Relaxed structures: Hf5Zn3

One point defect at a time was put into Hf5Zn3: Zn vacancy (8-fold site); Hf vacancy (14-fold site). The perfect cell has 32 atoms. Its lattice was held, and the atoms relaxed.

A neutral Zn vacancy (8-fold site) in Hf5Zn3 (P4/mmm), 32-atom cell, relaxed in r2SCAN:
{"group": "I4mm", "cell": {"a": 6.468, "c": 29.145}, "sites": [["Hf", "2a", 0, 0, 0.0615], ["Hf", "2a", 0, 0, 0.44], ["Hf", "2a", 0, 0, 0.56], ["Hf", "2a", 0, 0, 0.9356], ["Hf", "4b", 0, 0.5, 0.0606], ["Hf", "4b", 0, 0.5, 0.4374], ["Hf", "8c", 0.2411, 0.2411, 0.367], ["Hf", "8c", 0.2439, 0.2439, 0.252], ["Hf", "8c", 0.2487, 0.2487, 0.6315], ["Zn", "2a", 0, 0, 0.193], ["Zn", "2a", 0, 0, 0.695], ["Zn", "2a", 0, 0, 0.8088], ["Zn", "4b", 0, 0.5, 0.1934], ["Zn", "4b", 0, 0.5, 0.3084], ["Zn", "8c", 0.2433, 0.2433, 0.999]]}

A neutral Zn vacancy (8-fold site) in Hf5Zn3 (P4/mmm), 32-atom cell, relaxed in PBEsol:
{"group": "I4mm", "cell": {"a": 6.394, "c": 29.13}, "sites": [["Hf", "2a", 0, 0, 0.0618], ["Hf", "2a", 0, 0, 0.4401], ["Hf", "2a", 0, 0, 0.5597], ["Hf", "2a", 0, 0, 0.9352], ["Hf", "4b", 0, 0.5, 0.0606], ["Hf", "4b", 0, 0.5, 0.4372], ["Hf", "8c", 0.2406, 0.2406, 0.367], ["Hf", "8c", 0.2439, 0.2439, 0.2522], ["Hf", "8c", 0.2485, 0.2485, 0.6314], ["Zn", "2a", 0, 0, 0.1927], ["Zn", "2a", 0, 0, 0.6949], ["Zn", "2a", 0, 0, 0.8092], ["Zn", "4b", 0, 0.5, 0.1933], ["Zn", "4b", 0, 0.5, 0.3087], ["Zn", "8c", 0.2423, 0.2423, 0.9989]]}

A neutral Hf vacancy (14-fold site) in Hf5Zn3 (P4/mmm), 32-atom cell, relaxed in r2SCAN (doubtful: the result may have an error that comes from the set-up or the analysis):
{"group": "I4/mmm", "cell": {"a": 6.468, "c": 29.145}, "sites": [["Hf", "2b", 0, 0, 0.5], ["Hf", "4c", 0, 0.5, 0], ["Hf", "4e", 0, 0, 0.1206], ["Hf", "4e", 0, 0, 0.385], ["Hf", "8g", 0, 0.5, 0.1163], ["Hf", "16m", 0.2458, 0.2458, 0.3117], ["Zn", "4d", 0, 0.5, 0.25], ["Zn", "4e", 0, 0, 0.2475], ["Zn", "16m", 0.2245, 0.2245, 0.0529]]}

A neutral Hf vacancy (14-fold site) in Hf5Zn3 (P4/mmm), 32-atom cell, relaxed in PBEsol (doubtful: the result may have an error that comes from the set-up or the analysis):
{"group": "I4/mmm", "cell": {"a": 6.394, "c": 29.13}, "sites": [["Hf", "2b", 0, 0, 0.5], ["Hf", "4c", 0, 0.5, 0], ["Hf", "4e", 0, 0, 0.1215], ["Hf", "4e", 0, 0, 0.3857], ["Hf", "8g", 0, 0.5, 0.1162], ["Hf", "16m", 0.2446, 0.2446, 0.3118], ["Zn", "4d", 0, 0.5, 0.25], ["Zn", "4e", 0, 0, 0.247], ["Zn", "16m", 0.2209, 0.2209, 0.0525]]}
